Orthorhombic IrNiPd4 from first principles

IrNiPd4 was built from IrNi5 (Amm2) by replacing 80% of the Ni by Pd in an ordered pattern.

We optimised the atoms and lattice with plane-wave r2SCAN in VASP, keeping the symmetry. We then ran MS-PBEl (VASP) on the result. For comparison we relaxed it with PBEsol (VASP) and the machine-learned potential PET-OMat-S.

Computing times, on virtual CPUs of a shared Intel Xeon server
Method | k-points | One run
r2SCAN (VASP) | 14×9×14 | 6.3 min on 16 CPUs
PBEsol (VASP) | 14×9×14 | 3.8 min on 6 CPUs
MS-PBEl (VASP) | 14×9×14 | 8.6 min on 12 CPUs
PET-OMat-S | n/a | under 1 s on 1 CPU
One run is the wall time to compute the 6-atom cell from scratch, at fixed geometry with those k-points, plus any analysis of its bands, orbitals and charges, which differs between methods.

r2SCAN tends to overstate a metal's moments. MS-PBEl is a meta-GGA “made simple”, meant for molecules on metals. The density of states is a broadened average over interpolated bands, and can be 20% or more from the value at the Fermi level itself. Bulk IrNiPd4 was computed with parallel spins. At its relaxed geometry under PBEsol, one antiparallel start ends about 45 meV per magnetic atom higher, and no other order was tried. That test may not hold for r2SCAN, which finds much larger moments.

The crystal is orthorhombic (Amm2). Its primitive cell in extended XYZ format, in Å:
6
Lattice="0 -2.7179 0 4.5183 0 0 0 1.359 7.0307" pbc="T T T"
Pd 0 -1.359 7.01
Pd 0 -1.359 2.453
Pd 2.259 -1.359 3.965
Pd 2.259 0 6.305
Ni 0 0 4.771
Ir 2.259 0 1.623

At 0 K, PET-OMat-S finds no imaginary vibration in a supercell of 48 atoms. In r2SCAN it is unstable against its elements.

Formation energy (eV/atom): r2SCAN gives 0.100, PBEsol gives 0.129, PET-OMat-S gives 0.109
Spin moment per atom (μB): r2SCAN gives 0.52, PBEsol gives 0.32, MS-PBEl gives 0.37
Volume per atom (Å³): r2SCAN gives 14.39, PBEsol gives 13.91, PET-OMat-S gives 14.53
Bulk modulus (GPa): PET-OMat-S gives 189
Density of states within 0.4 eV of E_F (states/eV per atom): r2SCAN gives 1.08, PBEsol gives 1.67, MS-PBEl gives 1.16

It has no band gap in r2SCAN, and the states at the Fermi level are mainly Pd d and Ir d.